Relaxed structures: Ni7Si

One point defect at a time was put into Ni7Si: Si vacancy; C interstitial. The perfect cell has 32 atoms. Its lattice was held, and the atoms relaxed.

Ni7Si (Fm-3m), spin-polarized, relaxed in r2SCAN:
{"group": "Fm-3m", "cell": {"a": 6.95}, "sites": [["Ni", "4a", 0, 0, 0], ["Ni", "24d", 0, 0.25, 0.25], ["Si", "4b", 0, 0, 0.5]]}

Ni7Si (Fm-3m), spin-polarized, relaxed in r2SCAN+rVV10:
{"group": "Fm-3m", "cell": {"a": 6.928}, "sites": [["Ni", "4a", 0, 0, 0], ["Ni", "24d", 0, 0.25, 0.25], ["Si", "4b", 0, 0, 0.5]]}

A neutral Si vacancy in Ni7Si (Fm-3m), 32-atom cell, spin-polarized, relaxed in r2SCAN:
{"group": "Pm-3m", "cell": {"a": 6.95}, "sites": [["Ni", "1a", 0, 0, 0], ["Ni", "3c", 0, 0.5, 0.5], ["Ni", "12i", 0, 0.2507, 0.2507], ["Ni", "12j", 0.2518, 0.2518, 0.5], ["Si", "3d", 0, 0, 0.5]]}

A neutral Si vacancy in Ni7Si (Fm-3m), 32-atom cell, spin-polarized, relaxed in PBEsol:
{"group": "Pm-3m", "cell": {"a": 6.924}, "sites": [["Ni", "1a", 0, 0, 0], ["Ni", "3c", 0, 0.5, 0.5], ["Ni", "12i", 0, 0.2509, 0.2509], ["Ni", "12j", 0.2514, 0.2514, 0.5], ["Si", "3d", 0, 0, 0.5]]}

A neutral Si vacancy in Ni7Si (Fm-3m), 32-atom cell, spin-polarized, relaxed in r2SCAN+rVV10:
{"group": "Pm-3m", "cell": {"a": 6.928}, "sites": [["Ni", "1a", 0, 0, 0], ["Ni", "3c", 0, 0.5, 0.5], ["Ni", "12i", 0, 0.2507, 0.2507], ["Ni", "12j", 0.2521, 0.2521, 0.5], ["Si", "3d", 0, 0, 0.5]]}

A neutral C interstitial in Ni7Si (Fm-3m), 32-atom cell, spin-polarized, relaxed in r2SCAN:
{"group": "P4mm", "cell": {"a": 6.95, "c": 6.95}, "sites": [["C", "1b", 0.5, 0.5, 0.2453], ["Ni", "1a", 0, 0, 0.9996], ["Ni", "1b", 0.5, 0.5, 0.9863], ["Ni", "2c", 0, 0.5, 0.503], ["Ni", "4d", 0.2465, 0.2465, 0.9973], ["Ni", "4d", 0.2478, 0.2478, 0.5008], ["Ni", "4e", 0, 0.2465, 0.2505], ["Ni", "4e", 0, 0.2489, 0.7492], ["Ni", "4f", 0.2365, 0.5, 0.2495], ["Ni", "4f", 0.2456, 0.5, 0.7493], ["Si", "1a", 0, 0, 0.5006], ["Si", "1b", 0.5, 0.5, 0.5323], ["Si", "2c", 0, 0.5, 0.9967]]}

A neutral C interstitial in Ni7Si (Fm-3m), 32-atom cell, spin-polarized, relaxed in PBEsol:
{"group": "P4mm", "cell": {"a": 6.924, "c": 6.924}, "sites": [["C", "1b", 0.5, 0.5, 0.2451], ["Ni", "1a", 0, 0, 0.9993], ["Ni", "1b", 0.5, 0.5, 0.9862], ["Ni", "2c", 0, 0.5, 0.5026], ["Ni", "4d", 0.2466, 0.2466, 0.9973], ["Ni", "4d", 0.2486, 0.2486, 0.5007], ["Ni", "4e", 0, 0.2469, 0.2509], ["Ni", "4e", 0, 0.2488, 0.7488], ["Ni", "4f", 0.237, 0.5, 0.2492], ["Ni", "4f", 0.2451, 0.5, 0.7497], ["Si", "1a", 0, 0, 0.4999], ["Si", "1b", 0.5, 0.5, 0.5349], ["Si", "2c", 0, 0.5, 0.9966]]}

A neutral C interstitial in Ni7Si (Fm-3m), 32-atom cell, spin-polarized, relaxed in r2SCAN+rVV10:
{"group": "P4mm", "cell": {"a": 6.928, "c": 6.928}, "sites": [["C", "1b", 0.5, 0.5, 0.245], ["Ni", "1a", 0, 0, 0.9996], ["Ni", "1b", 0.5, 0.5, 0.9858], ["Ni", "2c", 0, 0.5, 0.5031], ["Ni", "4d", 0.2467, 0.2467, 0.9974], ["Ni", "4d", 0.2479, 0.2479, 0.5007], ["Ni", "4e", 0, 0.2464, 0.2506], ["Ni", "4e", 0, 0.2489, 0.7492], ["Ni", "4f", 0.2363, 0.5, 0.2496], ["Ni", "4f", 0.2455, 0.5, 0.7493], ["Si", "1a", 0, 0, 0.5006], ["Si", "1b", 0.5, 0.5, 0.5321], ["Si", "2c", 0, 0.5, 0.9967]]}
